Computed properties of Cd2ZnSeTe2 (I-4m2)

Cd2ZnSeTe2 was built from Cd2HgSeTe2 (I-4m2; itself made from CdTe by substitution) by replacing Hg by Zn.

How was it computed?
Structure relaxed by PBEsol in the program Quantum ESPRESSO. Also run on that structure: the hybrid B3LYP (VASP).

Computing times, on virtual CPUs of a shared server
Method | k-points | One run
PBEsol (Quantum ESPRESSO) | 6×6×6 | 2.7 min on 2 CPUs
r2SCAN (VASP) | 6×6×6 | not given
B3LYP (VASP) | 3×3×3 | not given
One run is the wall time to compute the 6-atom cell from scratch, at fixed geometry with those k-points, plus any analysis of its bands, orbitals and charges, which differs between methods.

Spin-orbit coupling is left out of the properties listed below, though the crystal holds Te. For the thermal conductivity, force constants were fitted to randomly displaced supercells, with k-meshes of their own, for the phonons' Boltzmann equation with three-phonon, four-phonon and isotope scattering. The crystal is perfect, ordered and at its 0 K volume, and conduction by electrons is left out. With PBEsol, half of 51 measured crystals came within a fifth and nine in ten within a factor of 1.7, not counting the softest and most anharmonic, for which no value is given. A random alloy can conduct several times less than an ordered one. A learned potential lacks long-range dipole forces, and is typically 10 to 25% from DFT.

What does the calculation predict?
Property | Method and value
Band gap (eV) | PBEsol gives 0.55, B3LYP gives 1.80
Formation energy (eV/atom) | PBEsol gives −0.427
Volume per atom (Å³) | PBEsol gives 30.09
Mean lattice thermal conductivity at 300 K (W/(m K)) | PBEsol gives 5.34

In PBEsol the gap is direct; the valence edge is mainly Te p. r2SCAN in the program VASP disagrees on the formation energy, giving −0.614 eV/atom.

What is known of its stability?
At 0 K, PBEsol finds no imaginary vibration at the zone centre.

Where are the atoms?
The crystal is tetragonal (I-4m2). Its primitive cell in JSON:
{"lattice_angstrom": [[0.0, -4.3931, 0.0], [-4.3931, 0.0, 0.0], [2.1966, -2.1966, -9.3552]], "species": ["Se", "Cd", "Cd", "Te", "Te", "Zn"], "fractional": [[0.25, 0.25, 0.5], [0.6705, 0.3295, 0.6589], [0.3295, 0.6705, 0.3411], [0.9216, 0.5784, 0.1568], [0.5784, 0.9216, 0.8432], [0.0, 0.0, 0.0]]}